W5RuIr4 (P4/mmm)

The starting structure is a calculated one from the Alexandria database (agm003639465).

Method
The geometry is from r2SCAN (our DFT code, 500 eV cutoff) under symmetry constraints. Single-point runs followed with the hybrid HSE06 (our DFT code). Values from PBEsol (our DFT code) follow a separate relaxation.

Computing times, on virtual CPUs of a shared AMD EPYC server
Method | k-points | One run
r2SCAN (our DFT code) | 12×12×2 | 79 s on 1 CPU
r2SCAN (VASP) | 12×12×2 | not given
PBEsol (our DFT code) | 12×12×2 | 54 s on 1 CPU
r2SCAN+D3(BJ)-ATM+SOC (our DFT code) | 12×12×2 | 2.2 min on 2 CPUs
HSE06 (our DFT code) | 11×11×2 | 42 s on 8 CPUs
One run is the wall time to compute the 10-atom cell from scratch, at fixed geometry with those k-points, plus any analysis of its bands, orbitals and charges, which differs between methods.

HSE06 tends to make a metal's bands too wide and its moments too large, so a GGA is often nearer to measurement. The density of states is a broadened average over interpolated bands, and can be 20% or more from the value at the Fermi level itself.

Structure
The crystal is tetragonal (P4/mmm). Its primitive cell in JSON:
{"lattice_angstrom": [[2.7613, 0.0, 0.0], [0.0, 2.7613, 0.0], [0.0, 0.0, 19.4822]], "species": ["Ru", "W", "W", "W", "W", "W", "Ir", "Ir", "Ir", "Ir"], "fractional": [[0.5, 0.5, 0.5], [0.0, 0.0, 0.0], [0.0, 0.0, 0.2005], [0.0, 0.0, 0.7995], [0.0, 0.0, 0.4015], [0.0, 0.0, 0.5985], [0.5, 0.5, 0.1001], [0.5, 0.5, 0.8999], [0.5, 0.5, 0.2997], [0.5, 0.5, 0.7003]]}

Stability
At 0 K, PBEsol finds no imaginary vibration at the zone centre.

Properties
Formation energy (eV/atom): r2SCAN gives −0.217, PBEsol gives −0.226
Volume per atom (Å³): r2SCAN gives 14.85, PBEsol gives 14.69
Bulk modulus (GPa): PBEsol gives 358
Density of states at E_F (states/eV per atom): r2SCAN gives 0.53, HSE06 gives 0.41, PBEsol gives 0.58
Shear modulus (GPa): PBEsol gives 198
Debye temperature from elasticity (K): PBEsol gives 423

It has no band gap in r2SCAN, and the states at the Fermi level are mainly W d and Ir d. It has none in HSE06 either.